Relaxed structures: MgCd4SeTe4

In MgCd4SeTe4, every Cd atom was replaced by Mn, Zn or Hg. Each began in the structure of MgCd4SeTe4, and the atoms and the lattice relaxed within its symmetry.

MgCd4SeTe4 (R3m), relaxed in r2SCAN (VASP):
{"group": "R3m", "cell": {"a": 4.57, "c": 55.879}, "sites": [["Cd", "3a", 0, 0, 0.1976], ["Cd", "3a", 0, 0, 0.4014], ["Cd", "3a", 0, 0, 0.8033], ["Cd", "3a", 0, 0, 0.9995], ["Mg", "3a", 0, 0, 0.5981], ["Se", "3a", 0, 0, 0.851], ["Te", "3a", 0, 0, 0.0502], ["Te", "3a", 0, 0, 0.2486], ["Te", "3a", 0, 0, 0.4522], ["Te", "3a", 0, 0, 0.6481]]}

MgCd4SeTe4 (R3m), relaxed in PBEsol (VASP):
{"group": "R3m", "cell": {"a": 4.533, "c": 55.424}, "sites": [["Cd", "3a", 0, 0, 0.0002], ["Cd", "3a", 0, 0, 0.1969], ["Cd", "3a", 0, 0, 0.5985], ["Cd", "3a", 0, 0, 0.8027], ["Mg", "3a", 0, 0, 0.4018], ["Se", "3a", 0, 0, 0.1492], ["Te", "3a", 0, 0, 0.3515], ["Te", "3a", 0, 0, 0.5479], ["Te", "3a", 0, 0, 0.7518], ["Te", "3a", 0, 0, 0.9496]]}

MgMn4SeTe4 (R3m), spin-polarized, relaxed in PBEsol (VASP):
{"group": "R3m", "cell": {"a": 4.369, "c": 53.782}, "sites": [["Mg", "3a", 0, 0, 0.5984], ["Mn", "3a", 0, 0, 0.0012], ["Mn", "3a", 0, 0, 0.1948], ["Mn", "3a", 0, 0, 0.4024], ["Mn", "3a", 0, 0, 0.8037], ["Se", "3a", 0, 0, 0.8503], ["Te", "3a", 0, 0, 0.0514], ["Te", "3a", 0, 0, 0.245], ["Te", "3a", 0, 0, 0.4524], ["Te", "3a", 0, 0, 0.6504]]}

MgZn4SeTe4 (R3m), relaxed in r2SCAN (VASP):
{"group": "R3m", "cell": {"a": 4.304, "c": 53.03}, "sites": [["Mg", "3a", 0, 0, 0.5989], ["Se", "3a", 0, 0, 0.8487], ["Te", "3a", 0, 0, 0.0521], ["Te", "3a", 0, 0, 0.2448], ["Te", "3a", 0, 0, 0.4521], ["Te", "3a", 0, 0, 0.6517], ["Zn", "3a", 0, 0, 0.0023], ["Zn", "3a", 0, 0, 0.1949], ["Zn", "3a", 0, 0, 0.4023], ["Zn", "3a", 0, 0, 0.8024]]}

MgZn4SeTe4 (R3m), relaxed in PBEsol (VASP):
{"group": "R3m", "cell": {"a": 4.274, "c": 52.773}, "sites": [["Mg", "3a", 0, 0, 0.4008], ["Se", "3a", 0, 0, 0.1515], ["Te", "3a", 0, 0, 0.3479], ["Te", "3a", 0, 0, 0.548], ["Te", "3a", 0, 0, 0.7555], ["Te", "3a", 0, 0, 0.9479], ["Zn", "3a", 0, 0, 0.1978], ["Zn", "3a", 0, 0, 0.5977], ["Zn", "3a", 0, 0, 0.8054], ["Zn", "3a", 0, 0, 0.9975]]}

MgHg4SeTe4 (R3m), relaxed in r2SCAN (VASP):
{"group": "R3m", "cell": {"a": 4.589, "c": 55.908}, "sites": [["Hg", "3a", 0, 0, 0.1979], ["Hg", "3a", 0, 0, 0.4013], ["Hg", "3a", 0, 0, 0.8029], ["Hg", "3a", 0, 0, 0.9994], ["Mg", "3a", 0, 0, 0.598], ["Se", "3a", 0, 0, 0.8509], ["Te", "3a", 0, 0, 0.0501], ["Te", "3a", 0, 0, 0.2492], ["Te", "3a", 0, 0, 0.452], ["Te", "3a", 0, 0, 0.6482]]}

MgHg4SeTe4 (R3m), relaxed in PBEsol (VASP):
{"group": "R3m", "cell": {"a": 4.553, "c": 55.496}, "sites": [["Hg", "3a", 0, 0, 0.0004], ["Hg", "3a", 0, 0, 0.1972], ["Hg", "3a", 0, 0, 0.5987], ["Hg", "3a", 0, 0, 0.8023], ["Mg", "3a", 0, 0, 0.4018], ["Se", "3a", 0, 0, 0.1492], ["Te", "3a", 0, 0, 0.3514], ["Te", "3a", 0, 0, 0.5481], ["Te", "3a", 0, 0, 0.7511], ["Te", "3a", 0, 0, 0.9498]]}

MgHg4SeTe4 (R3m), held on the lattice of MgCd4SeTe4, relaxed in r2SCAN (VASP):
{"group": "R3m", "cell": {"a": 4.57, "c": 55.883}, "sites": [["Hg", "3a", 0, 0, 0.1979], ["Hg", "3a", 0, 0, 0.4013], ["Hg", "3a", 0, 0, 0.803], ["Hg", "3a", 0, 0, 0.9995], ["Mg", "3a", 0, 0, 0.598], ["Se", "3a", 0, 0, 0.8509], ["Te", "3a", 0, 0, 0.05], ["Te", "3a", 0, 0, 0.2492], ["Te", "3a", 0, 0, 0.4519], ["Te", "3a", 0, 0, 0.6482]]}

MgHg4SeTe4 (R3m), held on the lattice of MgCd4SeTe4, relaxed in PBEsol (VASP):
{"group": "R3m", "cell": {"a": 4.533, "c": 55.424}, "sites": [["Hg", "3a", 0, 0, 0.1977], ["Hg", "3a", 0, 0, 0.4014], ["Hg", "3a", 0, 0, 0.8029], ["Hg", "3a", 0, 0, 0.9997], ["Mg", "3a", 0, 0, 0.5982], ["Se", "3a", 0, 0, 0.8508], ["Te", "3a", 0, 0, 0.0502], ["Te", "3a", 0, 0, 0.2488], ["Te", "3a", 0, 0, 0.4519], ["Te", "3a", 0, 0, 0.6485]]}
